Ru2CoRh (Pmm2)

This crystal was modelled from Ru2CoCu (Pmm2; itself made from Co by substitution) by replacing Cu by Rh.

VASP relaxed the cell in PBEsol, with PBE PAW potentials (Co, Ru_pv, Rh_pv), a 500 eV cutoff, Gaussian smearing of 0.1 eV. A copy was also relaxed with the machine-learned potential PET-OMat-S.

Computing times, on virtual CPUs of a shared server
Method | k-points | One run
PBEsol (VASP) | 15×9×9 | 4.8 min on 1 CPU
r2SCAN (VASP) | 15×9×9 | 2.5 min on 6 CPUs
PET-OMat-S | n/a | under 1 s on 1 CPU
One run is the wall time to compute the 4-atom cell from scratch, at fixed geometry with those k-points, plus any analysis of its bands, orbitals and charges, which differs between methods.

The plasma energy is the unscreened one, from the bands' slopes on the Fermi surface, which was sampled on a fine grid of its own, and not on the k-mesh. It is not the plasmon's energy, which is shifted by transitions between bands. Among metals that have been measured, Drude fits to optical data mostly come within 10% of such values for simple and noble metals. They are up to about 40% lower for transition metals and their compounds, and lower still for strongly correlated ones. The mean over directions is a root mean square. Bulk Ru2CoRh was computed with parallel spins. At its relaxed geometry under PBEsol, the lower of two antiparallel starts ends about 15 meV per magnetic atom lower, so the moment, gap and stability given are not the ground state's.

Property | PBEsol | PET-OMat-S
Formation energy (eV/atom) | 0.072 | 0.075
Spin moment per atom (μB) | 0.24 | n/a
Volume per atom (Å³) | 12.66 | 13.13
Drude plasma energy (mean over directions), in eV | 6.34 | n/a

It has no band gap in PBEsol, and the states at the Fermi level are mainly Ru d, Co d and Rh d. r2SCAN in the program VASP disagrees on the spin moment per atom, giving 0.48 μB.

At 0 K, PET-OMat-S finds no imaginary vibration in a supercell of 64 atoms. In PBEsol it is unstable against its elements.

data_Ru2CoRh
_symmetry_space_group_name_H-M 'Pmm2'
_symmetry_Int_Tables_number 25
_cell_length_a 2.662
_cell_length_b 4.166
_cell_length_c 4.566
_cell_angle_alpha 90
_cell_angle_beta 90
_cell_angle_gamma 90
loop_
_atom_site_label
_atom_site_fract_x
_atom_site_fract_y
_atom_site_fract_z
Co1 0.5 0.5 0.1651
Rh1 0 0 0.326
Ru1 0 0.5 0.6683
Ru2 0.5 0 0.8406